Relaxed structures: Au3Cu

The amount of Mn in Au3Cu was varied, by putting it in place of one Cu atom in cells of 32 and 16 atoms. In each cell the atoms and the lattice relaxed.

Au3Cu (Pm-3m), relaxed in LDA (VASP):
{"group": "Pm-3m", "cell": {"a": 3.945}, "sites": [["Au", "3c", 0, 0.5, 0.5], ["Cu", "1a", 0, 0, 0]]}

Au3Cu (Pm-3m), relaxed in MS-B86bl (VASP):
{"group": "Pm-3m", "cell": {"a": 3.98}, "sites": [["Au", "3c", 0, 0.5, 0.5], ["Cu", "1a", 0, 0, 0]]}

Au3Cu (Pm-3m), relaxed in r2SCAN+rVV10 (our DFT code):
{"group": "Pm-3m", "cell": {"a": 3.988}, "sites": [["Au", "3c", 0, 0.5, 0.5], ["Cu", "1a", 0, 0, 0]]}

Mn substituting for Cu in Au3Cu (Pm-3m), 12.5% Mn, spin-polarized, relaxed in r2SCAN (our DFT code):
{"group": "Pm-3m", "cell": {"a": 8.043}, "sites": [["Au", "12i", 0, 0.2513, 0.2513], ["Au", "12j", 0.2506, 0.2506, 0.5], ["Cu", "1b", 0.5, 0.5, 0.5], ["Cu", "3c", 0, 0.5, 0.5], ["Cu", "3d", 0, 0, 0.5], ["Mn", "1a", 0, 0, 0]]}

Mn substituting for Cu in Au3Cu (Pm-3m), 12.5% Mn, spin-polarized, relaxed in PBEsol (our DFT code):
{"group": "Pm-3m", "cell": {"a": 7.967}, "sites": [["Au", "12i", 0, 0.2509, 0.2509], ["Au", "12j", 0.2504, 0.2504, 0.5], ["Cu", "1b", 0.5, 0.5, 0.5], ["Cu", "3c", 0, 0.5, 0.5], ["Cu", "3d", 0, 0, 0.5], ["Mn", "1a", 0, 0, 0]]}

Mn substituting for Cu in Au3Cu (Pm-3m), 12.5% Mn, spin-polarized, relaxed in r2SCAN+rVV10 (our DFT code):
{"group": "Pm-3m", "cell": {"a": 7.998}, "sites": [["Au", "12i", 0, 0.2514, 0.2514], ["Au", "12j", 0.2506, 0.2506, 0.5], ["Cu", "1b", 0.5, 0.5, 0.5], ["Cu", "3c", 0, 0.5, 0.5], ["Cu", "3d", 0, 0, 0.5], ["Mn", "1a", 0, 0, 0]]}

Mn substituting for Cu in Au3Cu (Pm-3m), 12.5% Mn, spin-polarized, relaxed in HSE06 (our DFT code):
{"group": "Pm-3m", "cell": {"a": 8.071}, "sites": [["Au", "12i", 0, 0.2515, 0.2515], ["Au", "12j", 0.2506, 0.2506, 0.5], ["Cu", "1b", 0.5, 0.5, 0.5], ["Cu", "3c", 0, 0.5, 0.5], ["Cu", "3d", 0, 0, 0.5], ["Mn", "1a", 0, 0, 0]]}

Mn substituting for Cu in Au3Cu (Pm-3m), 25% Mn, spin-polarized, relaxed in r2SCAN (our DFT code):
{"group": "Im-3m", "cell": {"a": 8.056}, "sites": [["Au", "24h", 0, 0.2508, 0.2508], ["Cu", "6b", 0, 0, 0.5], ["Mn", "2a", 0, 0, 0]]}

Mn substituting for Cu in Au3Cu (Pm-3m), 25% Mn, spin-polarized, relaxed in PBEsol (our DFT code):
{"group": "Im-3m", "cell": {"a": 7.978}, "sites": [["Au", "24h", 0, 0.2505, 0.2505], ["Cu", "6b", 0, 0, 0.5], ["Mn", "2a", 0, 0, 0]]}

Mn substituting for Cu in Au3Cu (Pm-3m), 25% Mn, spin-polarized, relaxed in LDA (VASP):
{"group": "Im-3m", "cell": {"a": 7.915}, "sites": [["Au", "24h", 0, 0.2504, 0.2504], ["Cu", "6b", 0, 0, 0.5], ["Mn", "2a", 0, 0, 0]]}

Mn substituting for Cu in Au3Cu (Pm-3m), 25% Mn, spin-polarized, relaxed in MS-B86bl (VASP):
{"group": "Im-3m", "cell": {"a": 7.997}, "sites": [["Au", "24h", 0, 0.2508, 0.2508], ["Cu", "6b", 0, 0, 0.5], ["Mn", "2a", 0, 0, 0]]}

Mn substituting for Cu in Au3Cu (Pm-3m), 25% Mn, spin-polarized, relaxed in r2SCAN+rVV10 (our DFT code):
{"group": "Im-3m", "cell": {"a": 8.012}, "sites": [["Au", "24h", 0, 0.2508, 0.2508], ["Cu", "6b", 0, 0, 0.5], ["Mn", "2a", 0, 0, 0]]}

Mn substituting for Cu in Au3Cu (Pm-3m), 25% Mn, spin-polarized, relaxed in HSE06 (our DFT code):
{"group": "Im-3m", "cell": {"a": 8.084}, "sites": [["Au", "24h", 0, 0.2509, 0.2509], ["Cu", "6b", 0, 0, 0.5], ["Mn", "2a", 0, 0, 0]]}
